Relaxed structures: InGeO3

In InGeO3, one Ge atom in 6 was replaced by Al or As. All runs used one cell of 30 atoms, in which the atoms and the lattice relaxed.

InGeO3 (P-31m), relaxed in vdW-DF3-opt2 (Quantum ESPRESSO):
{"group": "P-31m", "cell": {"a": 5.358, "c": 5.951}, "sites": [["Ge", "2e", 0, 0, 0.2964], ["In", "2c", "1/3", "2/3", 0], ["O", "6k", 0, 0.3188, 0.1998]]}

Al substituting for Ge in InGeO3 (P-31m), 1 in 6, spin-polarized, relaxed in r2SCAN (VASP):
{"group": "R3m", "cell": {"a": 9.251, "c": 17.867}, "sites": [["Al", "3a", 0, 0, 0.9172], ["Ge", "3a", 0, 0, 0.0996], ["Ge", "3a", 0, 0, 0.2348], ["Ge", "3a", 0, 0, 0.4317], ["Ge", "3a", 0, 0, 0.5673], ["Ge", "3a", 0, 0, 0.7623], ["In", "18c", 0.0002, 0.335, 0.6653], ["O", "9b", 0.105, 0.2101, 0.6014], ["O", "9b", 0.1056, 0.2113, 0.2671], ["O", "9b", 0.1069, 0.2138, 0.9337], ["O", "9b", 0.2101, 0.105, 0.065], ["O", "9b", 0.2109, 0.1054, 0.399], ["O", "9b", 0.212, 0.106, 0.7322]]}

Al substituting for Ge in InGeO3 (P-31m), 1 in 6, spin-polarized, relaxed in PBEsol (VASP):
{"group": "R3m", "cell": {"a": 9.262, "c": 17.808}, "sites": [["Al", "3a", 0, 0, 0.9171], ["Ge", "3a", 0, 0, 0.0991], ["Ge", "3a", 0, 0, 0.2354], ["Ge", "3a", 0, 0, 0.4312], ["Ge", "3a", 0, 0, 0.568], ["Ge", "3a", 0, 0, 0.7634], ["In", "18c", 0.0002, 0.3348, 0.6654], ["O", "9b", 0.1057, 0.2114, 0.6007], ["O", "9b", 0.1061, 0.2123, 0.2666], ["O", "9b", 0.1075, 0.2149, 0.9336], ["O", "9b", 0.2111, 0.1055, 0.0655], ["O", "9b", 0.2118, 0.1059, 0.3994], ["O", "9b", 0.2122, 0.1061, 0.732]]}

As substituting for Ge in InGeO3 (P-31m), 1 in 6, relaxed in r2SCAN (VASP):
{"group": "R3m", "cell": {"a": 9.268, "c": 18.176}, "sites": [["As", "3a", 0, 0, 0.9002], ["Ge", "3a", 0, 0, 0.0984], ["Ge", "3a", 0, 0, 0.2344], ["Ge", "3a", 0, 0, 0.432], ["Ge", "3a", 0, 0, 0.568], ["Ge", "3a", 0, 0, 0.7601], ["In", "18c", 0.0003, 0.3346, 0.0007], ["O", "9b", 0.1028, 0.2057, 0.9339], ["O", "9b", 0.105, 0.2099, 0.6032], ["O", "9b", 0.1055, 0.2109, 0.268], ["O", "9b", 0.2099, 0.105, 0.0636], ["O", "9b", 0.211, 0.1055, 0.3986], ["O", "9b", 0.2137, 0.1068, 0.7336]]}

As substituting for Ge in InGeO3 (P-31m), 1 in 6, relaxed in PBEsol (VASP):
{"group": "R3m", "cell": {"a": 9.276, "c": 18.144}, "sites": [["As", "3a", 0, 0, 0.9002], ["Ge", "3a", 0, 0, 0.098], ["Ge", "3a", 0, 0, 0.2349], ["Ge", "3a", 0, 0, 0.4315], ["Ge", "3a", 0, 0, 0.5684], ["Ge", "3a", 0, 0, 0.7587], ["In", "18c", 0.0005, 0.3346, 0.0007], ["O", "9b", 0.1041, 0.2082, 0.9337], ["O", "9b", 0.1054, 0.2108, 0.6031], ["O", "9b", 0.1059, 0.2118, 0.2677], ["O", "9b", 0.211, 0.1055, 0.0638], ["O", "9b", 0.212, 0.106, 0.3991], ["O", "9b", 0.215, 0.1075, 0.7339]]}

As substituting for Ge in InGeO3 (P-31m), 1 in 6, relaxed in vdW-DF3-opt2 (Quantum ESPRESSO):
{"group": "R3m", "cell": {"a": 9.322, "c": 18.144}, "sites": [["As", "3a", 0, 0, 0.8999], ["Ge", "3a", 0, 0, 0.0983], ["Ge", "3a", 0, 0, 0.2346], ["Ge", "3a", 0, 0, 0.4318], ["Ge", "3a", 0, 0, 0.5681], ["Ge", "3a", 0, 0, 0.7593], ["In", "18c", 0.0004, 0.3345, 0.0007], ["O", "9b", 0.1034, 0.2069, 0.9331], ["O", "9b", 0.1054, 0.2108, 0.6028], ["O", "9b", 0.106, 0.212, 0.2674], ["O", "9b", 0.2111, 0.1055, 0.0642], ["O", "9b", 0.2121, 0.1061, 0.3993], ["O", "9b", 0.2148, 0.1074, 0.7345]]}
